Relaxed structures: Hf2ZrCN2

In Hf2ZrCN2, every Zr atom was replaced by Ti or Nb. Each began in the structure of Hf2ZrCN2, and the atoms and the lattice relaxed within its symmetry.

Hf2ZrCN2 (Imm2), relaxed in PBE (VASP):
{"group": "Imm2", "cell": {"a": 3.249, "b": 4.588, "c": 9.766}, "sites": [["C", "2b", 0, 0.5, 0.0032], ["Hf", "2a", 0, 0, 0.0001], ["Hf", "2a", 0, 0, 0.664], ["N", "2b", 0, 0.5, 0.3346], ["N", "2b", 0, 0.5, 0.662], ["Zr", "2a", 0, 0, 0.3361]]}

Hf2TiCN2 (Imm2), held on the lattice of Hf2ZrCN2, relaxed in PBE (VASP):
{"group": "Imm2", "cell": {"a": 3.249, "b": 4.588, "c": 9.766}, "sites": [["C", "2b", 0, 0.5, 0.9965], ["Hf", "2a", 0, 0, 0.6644], ["Hf", "2a", 0, 0, 0.9974], ["N", "2b", 0, 0.5, 0.3347], ["N", "2b", 0, 0.5, 0.6655], ["Ti", "2a", 0, 0, 0.3415]]}
